Relaxed structures: AlAs

The outermost plane of As on both faces of a (11-20) film of AlAs was replaced by N, P or Sb. The film has 20 atoms in its cell. They relaxed, at the in-plane lattice that an earlier step gave it.

A (11-20) film of AlAs, about 9 Å thick, relaxed in PBEsol (GPAW):
20
Lattice="5.9546 0 0 0 6.4831 0 0 0 20.4887" pbc="T T F"
As 4.466 1.294 6.178
As 1.489 5.189 6.178
Al 0 3.242 6.858
Al 2.977 3.242 6.858
Al 0 0 8.187
Al 2.977 0 8.187
As 1.489 2.056 8.473
As 4.466 4.427 8.473
As 4.466 1.1 10.244
Al 0 3.242 10.244
Al 2.977 3.242 10.244
As 1.489 5.383 10.244
As 1.489 2.056 12.016
As 4.466 4.427 12.016
Al 0 0 12.301
Al 2.977 0 12.301
Al 0 3.242 13.631
Al 2.977 3.242 13.631
As 4.466 1.294 14.311
As 1.489 5.189 14.311

A (11-20) film of AlAs, about 9 Å thick, with N for the outermost As, relaxed in PBEsol (GPAW):
20
Lattice="5.9546 0 0 0 6.4831 0 0 0 21.1249" pbc="T T F"
N 4.466 2.321 6.299
N 1.489 4.163 6.299
Al 0 3.242 6.535
Al 2.977 3.242 6.535
As 1.489 1.956 8.514
As 4.466 4.527 8.514
Al 0 0 8.885
Al 2.977 0 8.885
As 4.466 1.207 10.562
Al 0 3.242 10.562
Al 2.977 3.242 10.562
As 1.489 5.276 10.562
Al 0 0 12.24
Al 2.977 0 12.24
As 1.489 1.956 12.61
As 4.466 4.527 12.61
Al 0 3.242 14.59
Al 2.977 3.242 14.59
N 4.466 2.321 14.826
N 1.489 4.163 14.826

A (11-20) film of AlAs, about 9 Å thick, with P for the outermost As, relaxed in PBEsol (GPAW):
20
Lattice="5.9546 0 0 0 6.4831 0 0 0 21.1249" pbc="T T F"
P 4.466 1.547 6.192
P 1.489 4.936 6.192
Al 0 3.242 7.228
Al 2.977 3.242 7.228
Al 0 0 7.453
Al 2.977 0 7.453
As 1.489 1.731 8.641
As 4.466 4.752 8.641
As 4.466 1.364 10.562
Al 0 3.242 10.562
Al 2.977 3.242 10.562
As 1.489 5.119 10.562
As 1.489 1.731 12.484
As 4.466 4.752 12.484
Al 0 0 13.672
Al 2.977 0 13.672
Al 0 3.242 13.896
Al 2.977 3.242 13.896
P 4.466 1.547 14.933
P 1.489 4.936 14.933

A (11-20) film of AlAs, about 9 Å thick, with Sb for the outermost As, relaxed in PBEsol (GPAW):
20
Lattice="5.9546 0 0 0 6.4831 0 0 0 21.1249" pbc="T T F"
Sb 4.466 1.113 6.257
Sb 1.489 5.37 6.257
Al 0 3.242 7.074
Al 2.977 3.242 7.074
Al 0 0 8.582
Al 2.977 0 8.582
As 1.489 2.1 8.763
As 4.466 4.383 8.763
As 4.466 1.095 10.562
Al 0 3.242 10.562
Al 2.977 3.242 10.562
As 1.489 5.388 10.562
As 1.489 2.1 12.362
As 4.466 4.383 12.362
Al 0 0 12.543
Al 2.977 0 12.543
Al 0 3.242 14.051
Al 2.977 3.242 14.051
Sb 4.466 1.113 14.867
Sb 1.489 5.37 14.867
